Computed properties of AuAlSe2 (R3m)

This crystal was built from AuAlTe2 (R3m; itself made from CdTe by substitution) by replacing Te by Se.

How was it computed?
The geometry is from PBEsol (VASP, 450 eV cutoff) under symmetry constraints. Values from the machine-learned potential PET-OMat-S follow a separate relaxation.

Computing times, on virtual CPUs of a shared server
Method | k-points | One run
PBEsol (VASP) | 10×10×10 | 1.8 min on 1 CPU
LAK (VASP) | 10×10×10 | 5.3 min on 2 CPUs
PET-OMat-S | n/a | under 1 s on 1 CPU
One run is the wall time to compute the 4-atom cell from scratch, at fixed geometry with those k-points, plus any analysis of its bands, orbitals and charges, which differs between methods.

A machine-learned potential finds that this structure, once disturbed, distorts and gains at least 73 meV per atom. The density of states is a broadened average over interpolated bands, and can be 20% or more from the value at the Fermi level itself. The Fermi velocity is from interpolated bands, which at times puts it 10 to 20% too low.

What does the calculation predict?
Property | Method and value
Formation energy (eV/atom) | PBEsol gives −0.327, PET-OMat-S gives −0.371
Volume per atom (Å³) | PBEsol gives 24.86, PET-OMat-S gives 26.69
Bulk modulus (GPa) | PET-OMat-S gives 25
Density of states at E_F (states/eV per atom) | PBEsol gives 0.16
Mean Fermi velocity (10⁵ m/s) | PBEsol gives 3.6

It has no band gap in PBEsol, and the states at the Fermi level are mainly Se p and Au d.

What is known of its stability?
At 0 K, PET-OMat-S finds a vibration that is very soft or unstable.

Where are the atoms?
The crystal is trigonal (R3m). Its primitive cell in fractional coordinates:
a, b, c = 4.208, 4.208, 6.925 Å; α, β, γ = 90°, 107.69°, 120°
Al 0.9832 0.4916 0.4748
Se 0.7372 0.8686 0.6059
Se 0.7404 0.3702 0.1105
Au 0.0392 0.0196 0.0588